Relaxed structures: Sc6InN7

One point defect at a time was put into Sc6InN7: N vacancy (site 3 of 4); Sc vacancy (site 1 of 3). The perfect cell has 42 atoms. Its lattice was held, and the atoms relaxed.

A neutral N vacancy (site 3 of 4) in Sc6InN7 (R-3m), 42-atom cell, relaxed in PBEsol (VASP):
41
Lattice="-4.782 -2.7609 0 4.782 -2.7609 0 1.594 0.9203 18.1159" pbc="T T T"
Sc 0 -3.681 1.328
Sc -1.594 -0.92 1.29
Sc 1.594 -0.92 1.328
N -3.189 -1.841 2.572
N 0.001 -1.841 2.572
N 3.188 -1.839 2.572
Sc -1.593 -2.759 3.858
Sc 1.596 -2.762 3.858
Sc -0.001 -0.001 3.858
N 0 -3.681 5.159
N -1.594 -0.92 5.157
N 1.594 -0.92 5.159
Sc -3.187 -1.84 6.42
Sc 0.001 -1.841 6.42
Sc 3.188 -1.839 6.42
N -1.594 -2.761 7.696
N 1.594 -2.761 7.696
N 0 0 7.695
In 0 -3.684 9.034
In -1.592 -0.919 9.034
In 1.592 -0.919 9.034
N -3.19 -1.842 10.448
N 0 -1.839 10.447
N 3.189 -1.842 10.447
Sc -1.595 -2.762 11.631
Sc 1.593 -2.761 11.631
Sc -0.001 0 11.684
N 0 -3.685 12.987
N -1.59 -0.918 12.988
N 1.59 -0.918 12.987
Sc 0 -1.928 14.213
Sc -3.112 -1.797 14.213
Sc 3.112 -1.797 14.213
N -1.594 -2.761 15.533
N 1.594 -2.761 15.533
Sc 0 -3.6 16.891
Sc -1.665 -0.961 16.891
Sc 1.664 -0.961 16.891
N 0 -1.838 18.093
N 3.19 -1.842 18.093
N 1.592 0.919 18.092

A neutral Sc vacancy (site 1 of 3) in Sc6InN7 (R-3m), 42-atom cell, spin-polarized, relaxed in PBEsol (VASP):
41
Lattice="-4.782 -2.7609 0 4.782 -2.7609 0 1.594 0.9203 18.1159" pbc="T T T"
Sc 0 -3.726 1.352
Sc -1.556 -0.898 1.351
Sc 1.556 -0.898 1.352
N 0 -1.975 2.489
N -3.072 -1.774 2.489
N 3.071 -1.773 2.489
Sc -1.594 -2.761 3.849
Sc 1.594 -2.761 3.849
N 0 -3.546 5.217
N -1.711 -0.988 5.217
N 1.711 -0.988 5.217
Sc -3.223 -1.861 6.36
Sc 3.224 -1.861 6.36
Sc 0 -1.799 6.36
N -1.594 -2.761 7.713
N 1.594 -2.761 7.713
N 0 0 7.677
In 0 -3.673 9.043
In -1.601 -0.924 9.043
In 1.601 -0.925 9.043
N -3.192 -1.843 10.448
N 0 -1.836 10.447
N 3.192 -1.843 10.447
Sc -1.594 -2.761 11.679
Sc 1.594 -2.761 11.679
Sc 0 0 11.677
N -0.001 -3.679 12.975
N -1.594 -0.92 12.974
N 1.595 -0.922 12.975
Sc -3.188 -1.841 14.277
Sc 0 -1.841 14.269
Sc 3.188 -1.841 14.269
N -1.596 -2.76 15.536
N 1.594 -2.763 15.536
N 0.002 0.001 15.535
Sc -0.012 -3.674 16.862
Sc -1.582 -0.913 16.862
Sc 1.594 -0.935 16.862
N 0 -1.841 18.072
N 3.188 -1.841 18.072
N 1.594 0.92 18.113
